Orthorhombic Pd2Au3In8 from first principles

The starting structure is a calculated one from the Alexandria database (agm005622443).

r2SCAN: meta-GGA DFT (VASP), gave the structure
HSE06: hybrid DFT (VASP), at the r2SCAN geometry
PBEsol: plane-wave DFT (VASP), relaxed for itself
PET-OMat-S: machine-learned potential, relaxed for itself

Computing times, on virtual CPUs of a shared Intel Xeon server
Method | k-points | One run
r2SCAN (VASP) | 4×4×7 | 3 min on 6 CPUs
PBEsol (VASP) | 4×4×7 | 3.1 min on 2 CPUs
HSE06 (VASP) | 4×4×6 | 33 min on 16 CPUs
PET-OMat-S | n/a | under 1 s on 1 CPU
One run is the wall time to compute the 13-atom cell from scratch, at fixed geometry with those k-points, plus any analysis of its bands, orbitals and charges, which differs between methods. HSE06 (VASP) takes its exact exchange from every second k-point along each axis.

HSE06 tends to make a metal's bands too wide and its moments too large, so a GGA is often nearer to measurement. The density of states is a broadened average over interpolated bands, and can be 20% or more from the value at the Fermi level itself.

The crystal is orthorhombic (Cmmm). Its primitive cell in extended XYZ format, in Å:
13
Lattice="4.6448 -6.5361 0 4.6448 6.5361 0 0 0 4.6701" pbc="T T T"
Pd 4.645 -3.505 0
Pd 4.645 3.505 0
In 4.645 -4.919 2.335
In 4.645 4.919 2.335
In 4.645 -1.892 2.335
In 4.645 1.892 2.335
In 6.775 -1.698 0
In 2.515 1.698 0
In 6.775 1.698 0
In 2.515 -1.698 0
Au 0 0 0
Au 2.58 0 2.335
Au 6.709 0 2.335

At 0 K, local-orbital LDA in the program SIESTA finds almost no stiffness against one strain.

Formation energy (eV/atom): r2SCAN gives −0.334, PBEsol gives −0.285, PET-OMat-S gives −0.294
Volume per atom (Å³): r2SCAN gives 21.81, PBEsol gives 21.34, PET-OMat-S gives 22.68
Bulk modulus (GPa): PBEsol gives 82, PET-OMat-S gives 68
Density of states within 0.4 eV of E_F (states/eV per atom): r2SCAN gives 0.34, HSE06 gives 0.29, PBEsol gives 0.35
Highest phonon at Γ (cm⁻¹): PET-OMat-S gives 156

It has no band gap in r2SCAN. It has none in HSE06 either.